Computed properties of HfTi3V2N6 (Pmm2)

HfTi3V2N6 was modelled from ZrTi3V2N6 (Pmm2; itself made from TiN by substitution) by replacing Zr by Hf.

The geometry is from PBEsol (VASP, 520 eV cutoff) under symmetry constraints. Values from the machine-learned potential MACE-MPA-0 follow a separate relaxation.

Computing times, on virtual CPUs of a shared server
Method | k-points | One run
PBEsol (VASP) | 11×8×4 | 3 min on 4 CPUs
rSCAN (VASP) | 11×8×4 | 4.7 min on 6 CPUs
MACE-MPA-0 | n/a | under 1 s on 1 CPU
One run is the wall time to compute the 12-atom cell from scratch, at fixed geometry with those k-points, plus any analysis of its bands, orbitals and charges, which differs between methods.

A machine-learned potential finds that this structure, once disturbed, distorts and gains at least 11 meV per atom. The density of states is a broadened average over interpolated bands, and can be 20% or more from the value at the Fermi level itself.

The crystal is orthorhombic (Pmm2). Its primitive cell in extended XYZ format, in Å:
12
Lattice="-2.9895 0 0 0 -4.2272 0 0 0 8.9542" pbc="T T T"
N 0 -2.114 5.981
N -1.495 0 4.577
N 0 -2.114 3.009
N -1.495 0 1.438
N 0 -2.114 8.901
N -1.495 0 7.42
Ti 0 0 8.906
Ti -1.495 -2.114 7.426
Ti -1.495 -2.114 1.413
V 0 0 5.965
V -1.495 -2.114 4.614
Hf 0 0 3.029

At 0 K, MACE-MPA-0 finds it unstable, with imaginary vibration at the zone centre (down to 40i cm⁻¹).

Method | Formation energy (eV/atom) | Volume per atom (Å³) | Density of states within 0.4 eV of E_F (states/eV per atom)
PBEsol | −1.679 | 9.43 | 0.56
MACE-MPA-0 | −1.521 | 9.70 | n/a

It has no band gap in PBEsol, and the states at the Fermi level are mainly V d and Ti d. The tight-binding model GFN1-xTB disagrees on the volume per atom, giving 8.59 Å³. Local-orbital LDA in the program SIESTA disagrees on the formation energy, giving −2.122 eV/atom.